Relaxed structures: CaO2

In CaO2, a fraction x of the O atoms was replaced by S. Every composition used one cell of 9 atoms with 6 of these sites, and the atoms and the lattice relaxed.

CaO2 (Immm), relaxed in HSE06 (our DFT code):
{"group": "Immm", "cell": {"a": 3.972, "b": 4.211, "c": 4.578}, "sites": [["Ca", "2a", 0, 0, 0], ["O", "4h", 0, 0.1741, 0.5]]}

CaO2 (Immm), relaxed in PBEsol (our DFT code):
{"group": "Immm", "cell": {"a": 3.981, "b": 4.145, "c": 4.543}, "sites": [["Ca", "2a", 0, 0, 0], ["O", "4h", 0, 0.1787, 0.5]]}

CaO2 (Immm), relaxed in LDA (VASP):
{"group": "Immm", "cell": {"a": 3.938, "b": 4.08, "c": 4.5}, "sites": [["Ca", "2a", 0, 0, 0], ["O", "4h", 0, 0.1807, 0.5]]}

CaO2 (Immm), relaxed in GAM (VASP):
{"group": "Immm", "cell": {"a": 4.015, "b": 4.255, "c": 4.656}, "sites": [["Ca", "2a", 0, 0, 0], ["O", "4h", 0, 0.1742, 0.5]]}

CaO2 (Immm), relaxed in LAK (VASP):
{"group": "Immm", "cell": {"a": 4.021, "b": 4.209, "c": 4.611}, "sites": [["Ca", "2a", 0, 0, 0], ["O", "4h", 0, 0.1798, 0.5]]}

CaO2 (Immm), relaxed in HISS (our DFT code):
{"group": "Immm", "cell": {"a": 3.937, "b": 4.2, "c": 4.572}, "sites": [["Ca", "2a", 0, 0, 0], ["O", "4h", 0, 0.1721, 0.5]]}

Ca3SO5 (Imm2), relaxed in PBEsol (our DFT code):
{"group": "Imm2", "cell": {"a": 4.551, "b": 12.92, "c": 4.301}, "sites": [["Ca", "2a", 0, 0, 0.473], ["Ca", "4d", 0, 0.3158, 0.886], ["O", "2b", 0, 0.5, 0.8048], ["O", "4d", 0, 0.1659, 0.2147], ["O", "4d", 0, 0.1769, 0.5583], ["S", "2b", 0, 0.5, 0.4043]]}

Ca3SO5 (Imm2), relaxed in r2SCAN (our DFT code):
{"group": "Imm2", "cell": {"a": 4.572, "b": 12.981, "c": 4.352}, "sites": [["Ca", "2a", 0, 0, 0.5304], ["Ca", "4d", 0, 0.3155, 0.1136], ["O", "2b", 0, 0.5, 0.1981], ["O", "4d", 0, 0.1666, 0.7836], ["O", "4d", 0, 0.1771, 0.4418], ["S", "2b", 0, 0.5, 0.5934]]}

Ca3SO5 (Imm2), relaxed in HISS (our DFT code):
{"group": "Imm2", "cell": {"a": 4.569, "b": 12.911, "c": 4.372}, "sites": [["Ca", "2a", 0, 0, 0.5304], ["Ca", "4d", 0, 0.3147, 0.1112], ["O", "2b", 0, 0.5, 0.2089], ["O", "4d", 0, 0.1682, 0.7756], ["O", "4d", 0, 0.1777, 0.4454], ["S", "2b", 0, 0.5, 0.5963]]}

CaSO (Imm2), relaxed in PBEsol (our DFT code):
{"group": "Imm2", "cell": {"a": 4.239, "b": 5.655, "c": 4.428}, "sites": [["Ca", "2a", 0, 0, 0.9195], ["O", "2b", 0, 0.5, 0.2302], ["S", "2b", 0, 0.5, 0.8503]]}

CaSO (Imm2), relaxed in r2SCAN (our DFT code):
{"group": "Imm2", "cell": {"a": 4.241, "b": 5.714, "c": 4.506}, "sites": [["Ca", "2a", 0, 0, 0.9209], ["O", "2b", 0, 0.5, 0.2259], ["S", "2b", 0, 0.5, 0.8531]]}

CaSO (Imm2), relaxed in LDA (VASP):
{"group": "Imm2", "cell": {"a": 4.21, "b": 5.567, "c": 4.355}, "sites": [["Ca", "2a", 0, 0, 0.9199], ["O", "2b", 0, 0.5, 0.2319], ["S", "2b", 0, 0.5, 0.8482]]}

CaSO (Imm2), relaxed in GAM (VASP):
{"group": "Imm2", "cell": {"a": 4.231, "b": 5.811, "c": 4.621}, "sites": [["Ca", "2a", 0, 0, 0.9247], ["O", "2b", 0, 0.5, 0.2186], ["S", "2b", 0, 0.5, 0.8567]]}

CaSO (Imm2), relaxed in LAK (VASP):
{"group": "Imm2", "cell": {"a": 4.262, "b": 5.734, "c": 4.554}, "sites": [["Ca", "2a", 0, 0, 0.0743], ["O", "2b", 0, 0.5, 0.7786], ["S", "2b", 0, 0.5, 0.147]]}

CaSO (Imm2), relaxed in HISS (our DFT code):
{"group": "Imm2", "cell": {"a": 4.21, "b": 5.74, "c": 4.513}, "sites": [["Ca", "2a", 0, 0, 0.9227], ["O", "2b", 0, 0.5, 0.2219], ["S", "2b", 0, 0.5, 0.8554]]}

Ca3S5O (Imm2), unstable to distortion according to a learned potential, relaxed in PBEsol (our DFT code):
{"group": "Imm2", "cell": {"a": 5.447, "b": 14.332, "c": 4.986}, "sites": [["Ca", "2b", 0, 0.5, 0.0407], ["Ca", "4d", 0, 0.156, 0.073], ["O", "2a", 0, 0, 0.1173], ["S", "2a", 0, 0, 0.4607], ["S", "4d", 0, 0.3292, 0.7697], ["S", "4d", 0, 0.3385, 0.348]]}

Ca3S5O (Imm2), unstable to distortion according to a learned potential, relaxed in r2SCAN (our DFT code):
{"group": "Imm2", "cell": {"a": 5.518, "b": 14.325, "c": 5.129}, "sites": [["Ca", "2a", 0, 0, 0.9612], ["Ca", "4d", 0, 0.3433, 0.9245], ["O", "2b", 0, 0.5, 0.876], ["S", "2b", 0, 0.5, 0.5419], ["S", "4d", 0, 0.1607, 0.6471], ["S", "4d", 0, 0.1695, 0.2388]]}

Ca3S5O (Imm2), unstable to distortion according to a learned potential, relaxed in HISS (our DFT code):
{"group": "Imm2", "cell": {"a": 5.52, "b": 14.287, "c": 5.13}, "sites": [["Ca", "2a", 0, 0, 0.9569], ["Ca", "4d", 0, 0.3433, 0.9264], ["O", "2b", 0, 0.5, 0.8712], ["S", "2b", 0, 0.5, 0.543], ["S", "4d", 0, 0.1621, 0.6462], ["S", "4d", 0, 0.1684, 0.2419]]}

CaS2 (Immm), relaxed in PBEsol (our DFT code):
{"group": "Immm", "cell": {"a": 4.981, "b": 5.056, "c": 5.368}, "sites": [["Ca", "2a", 0, 0, 0], ["S", "4f", 0.2125, 0, 0.5]]}

CaS2 (Immm), relaxed in r2SCAN (our DFT code):
{"group": "Immm", "cell": {"a": 5.069, "b": 5.1, "c": 5.451}, "sites": [["Ca", "2a", 0, 0, 0], ["S", "4h", 0, 0.2066, 0.5]]}

CaS2 (Immm), relaxed in LDA (VASP):
{"group": "Immm", "cell": {"a": 4.931, "b": 4.994, "c": 5.299}, "sites": [["Ca", "2a", 0, 0, 0], ["S", "4f", 0.2144, 0, 0.5]]}

CaS2 (Immm), relaxed in GAM (VASP):
{"group": "Immm", "cell": {"a": 5.061, "b": 5.197, "c": 5.52}, "sites": [["Ca", "2a", 0, 0, 0], ["S", "4h", 0, 0.1975, 0.5]]}

CaS2 (Immm), relaxed in LAK (VASP):
{"group": "Immm", "cell": {"a": 5.057, "b": 5.171, "c": 5.51}, "sites": [["Ca", "2a", 0, 0, 0], ["S", "4h", 0, 0.2023, 0.5]]}

CaS2 (Immm), relaxed in HISS (our DFT code):
{"group": "Immm", "cell": {"a": 5.047, "b": 5.093, "c": 5.463}, "sites": [["Ca", "2a", 0, 0, 0], ["S", "4h", 0, 0.2047, 0.5]]}
